Relaxed structures: NiPt

The outermost plane of Pt on both faces of a (110) film of NiPt was replaced by Cu, Sn or Au. The film has 8 atoms in its cell. They relaxed, at the in-plane lattice that an earlier step gave it.

A (110) film of NiPt, about 8 Å thick ({100} on the underlying cubic axes), spin-polarized, relaxed in PBE (VASP):
8
Lattice="3.6239 0 0 0 3.8448 0 0 0 18.7603" pbc="T T F"
Pt 1.812 0 6.531
Ni 0 1.922 6.595
Ni 0 0 8.404
Pt 1.812 1.922 8.431
Pt 1.812 0 10.329
Ni 0 1.922 10.357
Ni 0 0 12.165
Pt 1.812 1.922 12.23

A (110) film of NiPt, about 8 Å thick ({100} on the underlying cubic axes), spin-polarized, relaxed in PBEsol (SIESTA):
8
Lattice="3.6239 0 0 0 3.8448 0 0 0 18.7603" pbc="T T F"
Pt 1.812 0 6.618
Ni 0 1.922 6.696
Ni 0 0 8.438
Pt 1.812 1.922 8.459
Pt 1.812 0 10.301
Ni 0 1.922 10.322
Ni 0 0 12.065
Pt 1.812 1.922 12.142

A (110) film of NiPt, about 8 Å thick ({100} on the underlying cubic axes), with Cu for the outermost Pt, spin-polarized, relaxed in PBE (VASP):
8
Lattice="3.6239 0 0 0 3.8448 0 0 0 18.6989" pbc="T T F"
Cu 1.812 0 6.608
Ni 0 1.922 6.685
Ni 0 0 8.387
Pt 1.812 1.922 8.375
Pt 1.812 0 10.324
Ni 0 1.922 10.312
Ni 0 0 12.014
Cu 1.812 1.922 12.091

A (110) film of NiPt, about 8 Å thick ({100} on the underlying cubic axes), with Cu for the outermost Pt, spin-polarized, relaxed in PBEsol (SIESTA):
8
Lattice="3.6239 0 0 0 3.8448 0 0 0 18.6989" pbc="T T F"
Cu 1.812 0 6.709
Ni 0 1.922 6.779
Ni 0 0 8.42
Pt 1.812 1.922 8.408
Pt 1.812 0 10.291
Ni 0 1.922 10.279
Ni 0 0 11.92
Cu 1.812 1.922 11.99

A (110) film of NiPt, about 8 Å thick ({100} on the underlying cubic axes), with Sn for the outermost Pt, relaxed in PBE (VASP):
8
Lattice="3.6239 0 0 0 3.8448 0 0 0 18.6989" pbc="T T F"
Sn 1.812 0 6.25
Ni 0 1.922 6.57
Ni 0 0 8.389
Pt 1.812 1.922 8.378
Pt 1.812 0 10.321
Ni 0 1.922 10.31
Ni 0 0 12.129
Sn 1.812 1.922 12.448

A (110) film of NiPt, about 8 Å thick ({100} on the underlying cubic axes), with Sn for the outermost Pt, relaxed in PBEsol (SIESTA):
8
Lattice="3.6239 0 0 0 3.8448 0 0 0 18.6989" pbc="T T F"
Sn 1.812 0 6.304
Ni 0 1.922 6.666
Ni 0 0 8.417
Pt 1.812 1.922 8.412
Pt 1.812 0 10.287
Ni 0 1.922 10.282
Ni 0 0 12.033
Sn 1.812 1.922 12.395

A (110) film of NiPt, about 8 Å thick ({100} on the underlying cubic axes), with Au for the outermost Pt, spin-polarized, relaxed in PBE (VASP):
8
Lattice="3.6239 0 0 0 3.8448 0 0 0 18.6989" pbc="T T F"
Au 1.812 0 6.322
Ni 0 1.922 6.62
Ni 0 0 8.377
Pt 1.812 1.922 8.395
Pt 1.812 0 10.304
Ni 0 1.922 10.322
Ni 0 0 12.079
Au 1.812 1.922 12.377

A (110) film of NiPt, about 8 Å thick ({100} on the underlying cubic axes), with Au for the outermost Pt, spin-polarized, relaxed in PBEsol (SIESTA):
8
Lattice="3.6239 0 0 0 3.8448 0 0 0 18.6989" pbc="T T F"
Au 1.812 0 6.416
Ni 0 1.922 6.723
Ni 0 0 8.408
Pt 1.812 1.922 8.426
Pt 1.812 0 10.273
Ni 0 1.922 10.29
Ni 0 0 11.975
Au 1.812 1.922 12.283
